Relaxed structures: Sr2Pb

Films of Sr2Pb were cut with (001), (010) or (110) faces. Each has the bulk's composition, and bare surfaces. The in-plane lattice was held at the bulk's, and all atoms relaxed.

Sr2Pb (Pnma), relaxed in PBEsol:
{"group": "Pnma", "cell": {"a": 8.23, "b": 5.431, "c": 10.087}, "sites": [["Pb", "4c", 0.2479, 0.25, 0.1039], ["Sr", "4c", 0.0195, 0.25, 0.8133], ["Sr", "4c", 0.1626, 0.25, 0.4257]]}

The (001) surface of Sr2Pb (Pnma), 10.1 Å film, relaxed in PBEsol:
12
Lattice="8.2301 0 0 0 5.4305 0 0 0 21.8106" pbc="T T F"
Sr 8.027 1.358 6.705
Sr 2.974 4.073 7.498
Pb 6.308 4.073 7.479
Sr 5.404 1.358 9.217
Pb 2.018 1.358 9.302
Sr 8.188 4.073 10.249
Sr 4.073 4.073 11.561
Pb 6.133 1.358 12.509
Sr 1.289 1.358 12.593
Pb 2.193 4.073 14.332
Sr 7.089 4.073 14.312
Sr 3.912 1.358 15.106

The (010) surface of Sr2Pb (Pnma), 10.9 Å film, relaxed in PBEsol:
24
Lattice="10.087 0 0 0 8.2301 0 0 0 21.1456" pbc="T T F"
Sr 3.903 1.31 6.086
Sr 1.14 5.425 6.086
Pb 0.757 2.117 6.587
Pb 4.286 6.232 6.587
Sr 8.078 0.222 6.764
Sr 7.052 4.337 6.764
Pb 5.96 2.035 8.963
Sr 3.169 4.014 9.023
Pb 9.17 6.15 8.963
Sr 1.874 8.129 9.023
Sr 9.271 2.74 9.383
Sr 5.859 6.855 9.383
Sr 4.228 1.375 11.762
Sr 0.816 5.49 11.762
Sr 8.212 0.101 12.122
Sr 6.918 4.216 12.122
Pb 0.917 2.08 12.182
Pb 4.127 6.195 12.182
Sr 3.035 3.893 14.381
Sr 2.009 8.008 14.381
Pb 5.801 1.998 14.559
Pb 9.329 6.113 14.559
Sr 8.947 2.805 15.059
Sr 6.184 6.92 15.059

The (110) surface of Sr2Pb (Pnma), 9.1 Å film, relaxed in PBEsol:
24
Lattice="9.8602 0 0 0 10.087 0 0 0 21.8886" pbc="T T F"
Sr 7.283 6.64 6.911
Sr 4.987 0.954 7.343
Pb 0.635 6.31 7.692
Sr 0.006 9.495 7.673
Pb 5.859 3.938 7.943
Sr 8.992 3.443 8.711
Sr 2.804 4.15 8.945
Sr 3.524 7.906 9.122
Pb 6.827 9.065 9.373
Pb 2.141 0.936 9.706
Sr 6.393 5.767 10.571
Sr 5.364 1.919 10.93
Sr 0.174 6.963 10.958
Sr 9.006 0.724 11.318
Pb 3.397 5.979 12.183
Pb 8.571 4.021 12.516
Sr 2.014 2.863 12.767
Sr 2.734 9.193 12.944
Sr 6.406 8.487 13.178
Pb 9.54 8.981 13.946
Pb 4.903 1.266 14.197
Sr 5.532 4.452 14.216
Sr 0.551 5.997 14.545
Sr 8.115 1.596 14.977
